Relaxed structures: MgIrAs2

Hydrostatic pressure was applied to MgIrAs2. The atoms and the lattice relaxed at each pressure.

MgIrAs2 (R3m), at 1.5 GPa, relaxed in PBE (VASP):
{"group": "R3m", "cell": {"a": 4.043, "c": 19.907}, "sites": [["As", "3a", 0, 0, 0.1368], ["As", "3a", 0, 0, 0.6147], ["Ir", "3a", 0, 0, 0.4966], ["Mg", "3a", 0, 0, 0.0018]]}

MgIrAs2 (R3m), at 3 GPa, relaxed in PBE (VASP):
{"group": "R3m", "cell": {"a": 4.023, "c": 19.733}, "sites": [["As", "3a", 0, 0, 0.3849], ["As", "3a", 0, 0, 0.8634], ["Ir", "3a", 0, 0, 0.5037], ["Mg", "3a", 0, 0, 0.9979]]}

MgIrAs2 (R3m), at 4.5 GPa, relaxed in PBE (VASP):
{"group": "R3m", "cell": {"a": 4.005, "c": 19.567}, "sites": [["As", "3a", 0, 0, 0.1364], ["As", "3a", 0, 0, 0.6155], ["Ir", "3a", 0, 0, 0.4959], ["Mg", "3a", 0, 0, 0.0022]]}

MgIrAs2 (R3m), at 6 GPa, relaxed in PBE (VASP):
{"group": "R3m", "cell": {"a": 3.989, "c": 19.405}, "sites": [["As", "3a", 0, 0, 0.1363], ["As", "3a", 0, 0, 0.6158], ["Ir", "3a", 0, 0, 0.4956], ["Mg", "3a", 0, 0, 0.0023]]}
